W2Mo3N5 (Amm2)

This crystal was derived from Ta2Mo3P5 (Amm2; itself made from MoP by substitution) by replacing Ta by W, then replacing P by N.

r2SCAN: meta-GGA DFT (VASP), gave the structure
PBEsol: plane-wave DFT (GPAW), relaxed for itself
MACE-MPA-0: machine-learned potential, relaxed for itself

Computing times, on virtual CPUs of a shared Intel Xeon server
Method | k-points | One run
r2SCAN (VASP) | 12×11×11 | not given
PBEsol (GPAW) | 12×11×11 | 12 min on 8 CPUs
LAK (VASP) | 12×11×11 | not given
MACE-MPA-0 | n/a | under 1 s on 1 CPU
One run is the wall time to compute the 10-atom cell from scratch, at fixed geometry with those k-points, plus any analysis of its bands, orbitals and charges, which differs between methods.

The density of states is a broadened average over interpolated bands, and can be 20% or more from the value at the Fermi level itself.

data_W2Mo3N5
_symmetry_space_group_name_H-M 'Amm2'
_symmetry_Int_Tables_number 38
_cell_length_a 2.864
_cell_length_b 2.863
_cell_length_c 24.836
_cell_angle_alpha 90
_cell_angle_beta 90
_cell_angle_gamma 90
loop_
_atom_site_label
_atom_site_fract_x
_atom_site_fract_y
_atom_site_fract_z
N1 0.5 0 0.5341
N2 0.5 0 0.9338
N3 0.5 0 0.3322
N4 0.5 0 0.7343
N5 0.5 0 0.1322
Mo1 0 0 0.0005
Mo2 0 0 0.4004
Mo3 0 0 0.2008
W1 0 0 0.7994
W2 0 0 0.5989

Property | Method and value
Formation energy (eV/atom) | r2SCAN gives −0.344, PBEsol gives −0.440, MACE-MPA-0 gives −0.341
Volume per atom (Å³) | r2SCAN gives 10.18, PBEsol gives 9.96, MACE-MPA-0 gives 9.87
Bulk modulus (GPa) | MACE-MPA-0 gives 430
Density of states at E_F (states/eV per atom) | r2SCAN gives 0.53, PBEsol gives 0.53

It has no band gap in r2SCAN, and the states at the Fermi level are mainly Mo d and W d.

At 0 K, MACE-MPA-0 finds no imaginary vibration in a supercell of 40 atoms.